Relaxed structures: Rb2MnF5

In Rb2MnF5, one Mn atom in 4 was replaced by Mg, Ti or Ni. All runs used one cell of 32 atoms, in which the atoms and the lattice relaxed.

Rb2MnF5 (P4/mmm), spin-polarized, relaxed in PBE0:
{"group": "P4/mmm", "cell": {"a": 6.13, "c": 4.17}, "sites": [["F", "1b", 0, 0, 0.5], ["F", "4j", 0.2142, 0.2142, 0], ["Mn", "1a", 0, 0, 0], ["Rb", "2e", 0, 0.5, 0.5]]}

Mg substituting for Mn in Rb2MnF5 (P4/mmm), 1 in 4, spin-polarized, relaxed in r2SCAN:
{"group": "P4/mmm", "cell": {"a": 8.654, "c": 8.055}, "sites": [["F", "2g", 0, 0, 0.2683], ["F", "2h", 0.5, 0.5, 0.2534], ["F", "4l", 0, 0.2241, 0], ["F", "4m", 0, 0.2098, 0.5], ["F", "4n", 0.2853, 0.5, 0], ["F", "4o", 0.2854, 0.5, 0.5], ["Mg", "1a", 0, 0, 0], ["Mn", "1b", 0, 0, 0.5], ["Mn", "1c", 0.5, 0.5, 0], ["Mn", "1d", 0.5, 0.5, 0.5], ["Rb", "8r", 0.2485, 0.2485, 0.2367]]}

Mg substituting for Mn in Rb2MnF5 (P4/mmm), 1 in 4, spin-polarized, relaxed in PBE0:
{"group": "P4/mmm", "cell": {"a": 8.778, "c": 8.155}, "sites": [["F", "2g", 0, 0, 0.277], ["F", "2h", 0.5, 0.5, 0.2491], ["F", "4l", 0, 0.2203, 0], ["F", "4m", 0, 0.2049, 0.5], ["F", "4n", 0.288, 0.5, 0], ["F", "4o", 0.2875, 0.5, 0.5], ["Mg", "1a", 0, 0, 0], ["Mn", "1b", 0, 0, 0.5], ["Mn", "1c", 0.5, 0.5, 0], ["Mn", "1d", 0.5, 0.5, 0.5], ["Rb", "8r", 0.2509, 0.2509, 0.2354]]}

Mg substituting for Mn in Rb2MnF5 (P4/mmm), 1 in 4, spin-polarized, relaxed in HSE06:
{"group": "P4/mmm", "cell": {"a": 8.782, "c": 8.159}, "sites": [["F", "2g", 0, 0, 0.2771], ["F", "2h", 0.5, 0.5, 0.2491], ["F", "4l", 0, 0.2202, 0], ["F", "4m", 0, 0.2049, 0.5], ["F", "4n", 0.2881, 0.5, 0], ["F", "4o", 0.2876, 0.5, 0.5], ["Mg", "1a", 0, 0, 0], ["Mn", "1b", 0, 0, 0.5], ["Mn", "1c", 0.5, 0.5, 0], ["Mn", "1d", 0.5, 0.5, 0.5], ["Rb", "8r", 0.2509, 0.2509, 0.2355]]}

Ti substituting for Mn in Rb2MnF5 (P4/mmm), 1 in 4, spin-polarized, relaxed in r2SCAN:
{"group": "P4/mmm", "cell": {"a": 8.666, "c": 8.221}, "sites": [["F", "2g", 0, 0, 0.2304], ["F", "2h", 0.5, 0.5, 0.2505], ["F", "4l", 0, 0.2158, 0], ["F", "4m", 0, 0.2315, 0.5], ["F", "4n", 0.2847, 0.5, 0], ["F", "4o", 0.2839, 0.5, 0.5], ["Mn", "1b", 0, 0, 0.5], ["Mn", "1c", 0.5, 0.5, 0], ["Mn", "1d", 0.5, 0.5, 0.5], ["Rb", "8r", 0.2535, 0.2535, 0.2628], ["Ti", "1a", 0, 0, 0]]}

Ti substituting for Mn in Rb2MnF5 (P4/mmm), 1 in 4, spin-polarized, relaxed in PBEsol:
{"group": "P4/mmm", "cell": {"a": 8.641, "c": 8.219}, "sites": [["F", "2g", 0, 0, 0.232], ["F", "2h", 0.5, 0.5, 0.2507], ["F", "4l", 0, 0.2173, 0], ["F", "4m", 0, 0.2221, 0.5], ["F", "4n", 0.2849, 0.5, 0], ["F", "4o", 0.2775, 0.5, 0.5], ["Mn", "1b", 0, 0, 0.5], ["Mn", "1c", 0.5, 0.5, 0], ["Mn", "1d", 0.5, 0.5, 0.5], ["Rb", "8r", 0.2563, 0.2563, 0.2618], ["Ti", "1a", 0, 0, 0]]}

Ti substituting for Mn in Rb2MnF5 (P4/mmm), 1 in 4, spin-polarized, relaxed in r2SCAN+rVV10:
{"group": "P4/mmm", "cell": {"a": 8.536, "c": 8.185}, "sites": [["F", "2g", 0, 0, 0.2318], ["F", "2h", 0.5, 0.5, 0.2505], ["F", "4l", 0, 0.2194, 0], ["F", "4m", 0, 0.2348, 0.5], ["F", "4n", 0.2818, 0.5, 0], ["F", "4o", 0.2821, 0.5, 0.5], ["Mn", "1b", 0, 0, 0.5], ["Mn", "1c", 0.5, 0.5, 0], ["Mn", "1d", 0.5, 0.5, 0.5], ["Rb", "8r", 0.2529, 0.2529, 0.2614], ["Ti", "1a", 0, 0, 0]]}

Ti substituting for Mn in Rb2MnF5 (P4/mmm), 1 in 4, spin-polarized, relaxed in PBE0:
{"group": "P4/mmm", "cell": {"a": 8.826, "c": 8.268}, "sites": [["F", "2g", 0, 0, 0.2266], ["F", "2h", 0.5, 0.5, 0.2511], ["F", "4l", 0, 0.2104, 0], ["F", "4m", 0, 0.2324, 0.5], ["F", "4n", 0.2891, 0.5, 0], ["F", "4o", 0.2894, 0.5, 0.5], ["Mn", "1b", 0, 0, 0.5], ["Mn", "1c", 0.5, 0.5, 0], ["Mn", "1d", 0.5, 0.5, 0.5], ["Rb", "8r", 0.2531, 0.2531, 0.2659], ["Ti", "1a", 0, 0, 0]]}

Ti substituting for Mn in Rb2MnF5 (P4/mmm), 1 in 4, spin-polarized, relaxed in HSE06:
{"group": "P4/mmm", "cell": {"a": 8.83, "c": 8.272}, "sites": [["F", "2g", 0, 0, 0.2265], ["F", "2h", 0.5, 0.5, 0.2511], ["F", "4l", 0, 0.2104, 0], ["F", "4m", 0, 0.2323, 0.5], ["F", "4n", 0.2892, 0.5, 0], ["F", "4o", 0.2895, 0.5, 0.5], ["Mn", "1b", 0, 0, 0.5], ["Mn", "1c", 0.5, 0.5, 0], ["Mn", "1d", 0.5, 0.5, 0.5], ["Rb", "8r", 0.2531, 0.2531, 0.2658], ["Ti", "1a", 0, 0, 0]]}

Ni substituting for Mn in Rb2MnF5 (P4/mmm), 1 in 4, spin-polarized, relaxed in r2SCAN (doubtful):
{"group": "P4/mmm", "cell": {"a": 8.641, "c": 8.063}, "sites": [["F", "2g", 0, 0, 0.2517], ["F", "2h", 0.5, 0.5, 0.2342], ["F", "4l", 0, 0.2149, 0], ["F", "4m", 0, 0.2274, 0.5], ["F", "4n", 0.2892, 0.5, 0], ["F", "4o", 0.287, 0.5, 0.5], ["Mn", "1a", 0, 0, 0], ["Mn", "1c", 0.5, 0.5, 0], ["Mn", "1d", 0.5, 0.5, 0.5], ["Ni", "1b", 0, 0, 0.5], ["Rb", "8r", 0.2414, 0.2414, 0.2614]]}

Ni substituting for Mn in Rb2MnF5 (P4/mmm), 1 in 4, spin-polarized, relaxed in PBEsol:
{"group": "P4/mmm", "cell": {"a": 8.615, "c": 8.051}, "sites": [["F", "2g", 0, 0, 0.2502], ["F", "2h", 0.5, 0.5, 0.2349], ["F", "4l", 0, 0.2147, 0], ["F", "4m", 0, 0.2279, 0.5], ["F", "4n", 0.2884, 0.5, 0], ["F", "4o", 0.2868, 0.5, 0.5], ["Mn", "1a", 0, 0, 0], ["Mn", "1c", 0.5, 0.5, 0], ["Mn", "1d", 0.5, 0.5, 0.5], ["Ni", "1b", 0, 0, 0.5], ["Rb", "8r", 0.2409, 0.2409, 0.2623]]}
